Relaxed structures: MnTi2O4

One point defect at a time was put into MnTi2O4: Ti vacancy; Mn vacancy; H interstitial. The perfect cell has 28 atoms. Its lattice was held, and the atoms relaxed.

MnTi2O4 (I41/amd), spin-polarized, relaxed in PBEsol:
{"group": "I4_1/amd", "origin": 2, "cell": {"a": 5.979, "c": 8.456}, "sites": [["Mn", "4a", 0, 0.25, 0.875], ["O", "16h", 0, 0.0195, 0.2595], ["Ti", "8d", 0, 0, 0.5]]}

A neutral Ti vacancy in MnTi2O4 (I41/amd), 28-atom cell, spin-polarized, relaxed in PBEsol:
{"group": "P2/m", "cell": {"a": 5.979, "b": 5.979, "c": 8.456, "beta": 90.0}, "sites": [["Mn", "2m", 0.2471, 0, 0.621], ["Mn", "2n", 0.2525, 0.5, 0.8749], ["O", "2m", 0.0354, 0, 0.2678], ["O", "2m", 0.4844, 0, 0.2433], ["O", "2n", 0.0212, 0.5, 0.2615], ["O", "2n", 0.4754, 0.5, 0.2674], ["O", "4o", 0.2518, 0.2771, 0.4899], ["O", "4o", 0.2713, 0.2429, 0.0171], ["Ti", "1d", 0.5, 0, 0], ["Ti", "1f", 0, 0.5, 0.5], ["Ti", "1h", 0.5, 0.5, 0.5], ["Ti", "4o", 0.2447, 0.2389, 0.2365]]}

A neutral Mn vacancy in MnTi2O4 (I41/amd), 28-atom cell, spin-polarized, relaxed in PBEsol:
{"group": "P-4m2", "cell": {"a": 5.979, "c": 8.456}, "sites": [["Mn", "1a", 0, 0, 0], ["Mn", "2g", 0, 0.5, 0.7425], ["O", "4j", 0, 0.2238, 0.6123], ["O", "4j", 0, 0.2713, 0.1362], ["O", "4k", 0.2186, 0.5, 0.3582], ["O", "4k", 0.2655, 0.5, 0.8836], ["Ti", "4j", 0, 0.2616, 0.3762], ["Ti", "4k", 0.2557, 0.5, 0.1257]]}

A neutral H interstitial in MnTi2O4 (I41/amd), 28-atom cell, spin-polarized, relaxed in PBEsol:
{"group": "C2", "cell": {"a": 8.456, "b": 8.456, "c": 8.456, "beta": 90.0}, "sites": [["H", "2b", 0, 0.2365, 0.5], ["Mn", "2a", 0, 0.4951, 0], ["Mn", "2b", 0, 0.0227, 0.5], ["Mn", "4c", 0.2401, 0.758, 0.7441], ["O", "4c", 0.1127, 0.1302, 0.1242], ["O", "4c", 0.117, 0.6153, 0.6051], ["O", "4c", 0.1186, 0.8967, 0.8897], ["O", "4c", 0.1205, 0.4074, 0.3658], ["O", "4c", 0.1291, 0.6462, 0.1236], ["O", "4c", 0.1377, 0.8795, 0.3723], ["O", "4c", 0.1401, 0.3734, 0.856], ["O", "4c", 0.1532, 0.1322, 0.6519], ["Ti", "4c", 0.1153, 0.6425, 0.3598], ["Ti", "4c", 0.116, 0.3701, 0.6091], ["Ti", "4c", 0.1214, 0.8862, 0.1313], ["Ti", "4c", 0.1268, 0.135, 0.8868]]}
